Relaxed structures: Tl8C4Te2SeS

Biaxial strain was applied to Tl8C4Te2SeS in the (11-20) plane. Positive strain is tensile. Indices refer to the conventional cell of the ordered crystal (R3m). The atoms and the rest of the lattice relaxed, so that the only stress is the imposed one.

Tl8C4Te2SeS (R3m), -2% biaxial strain in the (11-20) plane, relaxed in PBEsol:
{"group": "Cm", "cell": {"a": 6.826, "b": 4.089, "c": 28.052, "beta": 94.65}, "sites": [["C", "2a", 0.0262, 0.5, 0.4947], ["C", "2a", 0.2442, 0.5, 0.2497], ["C", "2a", 0.256, 0, 0.7546], ["C", "2a", 0.486, 0.5, 0.0145], ["S", "2a", 0.3616, 0, 0.1252], ["Se", "2a", 0.1389, 0, 0.3643], ["Te", "2a", 0.0972, 0.5, 0.8753], ["Te", "2a", 0.3645, 0.5, 0.6153], ["Tl", "2a", 0.0905, 0, 0.262], ["Tl", "2a", 0.0985, 0.5, 0.7661], ["Tl", "2a", 0.2138, 0.5, 0.17], ["Tl", "2a", 0.2233, 0, 0.6751], ["Tl", "2a", 0.329, 0, 0.0267], ["Tl", "2a", 0.3704, 0.5, 0.5061], ["Tl", "2a", 0.4551, 0.5, 0.9354], ["Tl", "2a", 0.4949, 0, 0.4149]]}

Tl8C4Te2SeS (R3m), -1% biaxial strain in the (11-20) plane, relaxed in PBEsol:
{"group": "Cm", "cell": {"a": 6.896, "b": 4.057, "c": 28.338, "beta": 94.65}, "sites": [["C", "2a", 0.0062, 0.5, 0.4941], ["C", "2a", 0.25, 0.5, 0.2493], ["C", "2a", 0.2544, 0, 0.7543], ["C", "2a", 0.4958, 0.5, 0.0143], ["S", "2a", 0.3712, 0, 0.1253], ["Se", "2a", 0.125, 0, 0.3644], ["Te", "2a", 0.1122, 0.5, 0.8759], ["Te", "2a", 0.3701, 0.5, 0.6158], ["Tl", "2a", 0.0943, 0, 0.2618], ["Tl", "2a", 0.0944, 0.5, 0.766], ["Tl", "2a", 0.2214, 0.5, 0.1701], ["Tl", "2a", 0.2265, 0, 0.6753], ["Tl", "2a", 0.3365, 0, 0.0269], ["Tl", "2a", 0.347, 0.5, 0.5057], ["Tl", "2a", 0.4676, 0.5, 0.9357], ["Tl", "2a", 0.4775, 0, 0.4148]]}

Tl8C4Te2SeS (R3m), +1% biaxial strain in the (11-20) plane, relaxed in PBEsol:
{"group": "Cm", "cell": {"a": 7.035, "b": 3.987, "c": 28.911, "beta": 94.65}, "sites": [["C", "2a", 0.0035, 0.5, 0.507], ["C", "2a", 0.2482, 0.5, 0.2463], ["C", "2a", 0.2507, 0, 0.7516], ["C", "2a", 0.4944, 0.5, 0.9859], ["S", "2a", 0.1222, 0.5, 0.8742], ["Se", "2a", 0.3763, 0.5, 0.6353], ["Te", "2a", 0.1242, 0, 0.3832], ["Te", "2a", 0.3706, 0, 0.1228], ["Tl", "2a", 0.0201, 0, 0.0634], ["Tl", "2a", 0.0282, 0.5, 0.5853], ["Tl", "2a", 0.1596, 0.5, 0.9729], ["Tl", "2a", 0.1698, 0, 0.4953], ["Tl", "2a", 0.2743, 0.5, 0.3243], ["Tl", "2a", 0.2752, 0, 0.8296], ["Tl", "2a", 0.4138, 0, 0.2344], ["Tl", "2a", 0.4189, 0.5, 0.7386]]}

Tl8C4Te2SeS (R3m), +2% biaxial strain in the (11-20) plane, relaxed in PBEsol:
{"group": "Cm", "cell": {"a": 7.104, "b": 3.963, "c": 29.197, "beta": 94.65}, "sites": [["C", "2a", 0.0042, 0.5, 0.5078], ["C", "2a", 0.248, 0.5, 0.2465], ["C", "2a", 0.2513, 0, 0.7519], ["C", "2a", 0.4945, 0.5, 0.9859], ["S", "2a", 0.1203, 0.5, 0.8737], ["Se", "2a", 0.3747, 0.5, 0.6352], ["Te", "2a", 0.1214, 0, 0.3824], ["Te", "2a", 0.368, 0, 0.1218], ["Tl", "2a", 0.0199, 0, 0.0629], ["Tl", "2a", 0.0281, 0.5, 0.5856], ["Tl", "2a", 0.1613, 0.5, 0.9729], ["Tl", "2a", 0.1727, 0, 0.4961], ["Tl", "2a", 0.274, 0.5, 0.324], ["Tl", "2a", 0.2746, 0, 0.8295], ["Tl", "2a", 0.4159, 0, 0.2347], ["Tl", "2a", 0.4212, 0.5, 0.739]]}

Tl8C4Te2SeS (R3m), +2% biaxial strain in the (11-20) plane, other dimensions held, relaxed in PBEsol:
{"group": "Cm", "cell": {"a": 7.104, "b": 4.021, "c": 29.197, "beta": 94.65}, "sites": [["C", "2a", 0.0036, 0.5, 0.508], ["C", "2a", 0.2481, 0.5, 0.2465], ["C", "2a", 0.2507, 0, 0.752], ["C", "2a", 0.4948, 0.5, 0.9857], ["S", "2a", 0.1219, 0.5, 0.8736], ["Se", "2a", 0.3762, 0.5, 0.6351], ["Te", "2a", 0.1237, 0, 0.3821], ["Te", "2a", 0.3703, 0, 0.1213], ["Tl", "2a", 0.0201, 0, 0.0628], ["Tl", "2a", 0.0282, 0.5, 0.5858], ["Tl", "2a", 0.1599, 0.5, 0.9728], ["Tl", "2a", 0.1701, 0, 0.4965], ["Tl", "2a", 0.2741, 0.5, 0.3241], ["Tl", "2a", 0.2749, 0, 0.8297], ["Tl", "2a", 0.4142, 0, 0.2349], ["Tl", "2a", 0.4192, 0.5, 0.7392]]}
